Computed properties of YBiAl2O6 (I-42m)

This crystal was built from LaLuAl2O6 (I-42m; itself made from LaAlO3 by substitution) by replacing La by Y, then replacing Lu by Bi.

Method
The geometry is from PBE (VASP, 520 eV cutoff) under symmetry constraints. Single-point runs followed with the hybrid PBEsol0 (our DFT code). Values from the machine-learned potential MACE-MPA-0+D3(BJ) follow a separate relaxation.

Computing times, on virtual CPUs of a shared Intel Xeon (Granite Rapids) server
Method | k-points | One run
PBE (VASP) | 6×6×6 | not given
r2SCAN (our DFT code) | 6×6×6 | 36 s on 1 CPU
PBEsol0 (our DFT code) | 4×4×4 | 3.4 min on 1 CPU
MACE-MPA-0+D3(BJ) | n/a | under 1 s on 1 CPU
One run is the wall time to compute the 10-atom cell from scratch, at fixed geometry with those k-points, plus any analysis of its bands, orbitals and charges, which differs between methods.

A machine-learned potential finds that this structure, once disturbed, distorts and gains at least 17 meV per atom. Spin-orbit coupling is left out of the properties listed below, though the crystal holds Bi.

Structure
The crystal is tetragonal (I-42m). Its primitive cell in extended XYZ format, in Å:
10
Lattice="0 3.8 -3.7461 0 3.8 3.7461 3.7461 -3.8 0" pbc="T T T"
O 2.283 1.836 0
O 1.464 5.636 0
O 0 1.964 1.464
O 0 1.964 -1.464
O 1.873 0 -1.873
O 1.873 0 1.873
Al 1.873 1.9 -1.873
Al 1.873 1.9 1.873
Y 0 3.8 0
Bi 0 0 0

Properties
Property | Method and value
Band gap (eV) | PBE gives 2.70, PBEsol0 gives 4.40
Formation energy (eV/atom) | PBE gives −2.664, MACE-MPA-0+D3(BJ) gives −2.920
Volume per atom (Å³) | PBE gives 10.67, MACE-MPA-0+D3(BJ) gives 10.55
Harmonic-mean electron mass (m_e) | PBE gives 0.310
Highest TO phonon at Γ (cm⁻¹) | MACE-MPA-0+D3(BJ) gives 760

In PBE the gap is direct; the valence edge is mainly O p; the conduction edge is mainly Bi p.

Stability
At 0 K, PBE in our DFT code finds it unstable, with imaginary vibration at the zone centre (down to 156i cm⁻¹).